Relaxed structures: InSb

In InSb, every Sb atom was replaced by N, P or As. Each began in the structure of InSb, and the atoms and the lattice relaxed within its symmetry.

InP (Immm), relaxed in PBE (VASP):
{"group": "Immm", "cell": {"a": 3.903, "b": 3.926, "c": 5.548}, "sites": [["In", "2a", 0, 0, 0], ["P", "2c", 0, 0, 0.5]]}

InAs (Immm), relaxed in PBE (VASP):
{"group": "Immm", "cell": {"a": 4.042, "b": 4.092, "c": 5.757}, "sites": [["As", "2c", 0, 0, 0.5], ["In", "2a", 0, 0, 0]]}

InAs (Pmmn), held on the lattice of InSb, relaxed in PBE (VASP):
{"group": "Pmmn", "origin": 2, "cell": {"a": 5.582, "b": 6.146, "c": 3.294}, "sites": [["As", "2b", 0.25, 0.75, 0.7515], ["In", "2a", 0.25, 0.25, 0.7537]]}
